Relaxed structures: Ga2CO

A uniaxial stress strained Ga2CO along [11-20]. Positive strain is tensile. The atoms and the rest of the lattice relaxed, so that the only stress is the imposed one.

Ga2CO (P3m1), -0.5% uniaxial strain along [11-20], relaxed in PBEsol (VASP):
{"group": "Cm", "cell": {"a": 5.731, "b": 3.284, "c": 5.232, "beta": 90.0}, "sites": [["C", "2a", 0.001, 0, 0.8869], ["Ga", "2a", 0.3329, 0, 0.9713], ["Ga", "2a", 0.4999, 0.5, 0.5167], ["O", "2a", 0.3329, 0, 0.3751]]}

Ga2CO (P3m1), -1% uniaxial strain along [11-20], relaxed in PBEsol (VASP):
{"group": "Cm", "cell": {"a": 5.743, "b": 3.268, "c": 5.237, "beta": 90.01}, "sites": [["C", "2a", 0.0019, 0, 0.8867], ["Ga", "2a", 0.3325, 0, 0.9714], ["Ga", "2a", 0.4997, 0.5, 0.517], ["O", "2a", 0.3325, 0, 0.375]]}

Ga2CO (P3m1), -1.5% uniaxial strain along [11-20], relaxed in PBEsol (VASP):
{"group": "Cm", "cell": {"a": 5.756, "b": 3.251, "c": 5.242, "beta": 90.01}, "sites": [["C", "2a", 0.0028, 0, 0.8864], ["Ga", "2a", 0.3321, 0, 0.9715], ["Ga", "2a", 0.4996, 0.5, 0.5173], ["O", "2a", 0.3321, 0, 0.3749]]}

Ga2CO (P3m1), -1.5% uniaxial strain along [11-20], other dimensions held, relaxed in PBEsol (VASP):
{"group": "Cm", "cell": {"a": 5.717, "b": 3.251, "c": 5.227, "beta": 90.0}, "sites": [["C", "2a", 0.002, 0, 0.1135], ["Ga", "2a", 0.3325, 0, 0.0282], ["Ga", "2a", 0.4998, 0.5, 0.4829], ["O", "2a", 0.3324, 0, 0.6254]]}
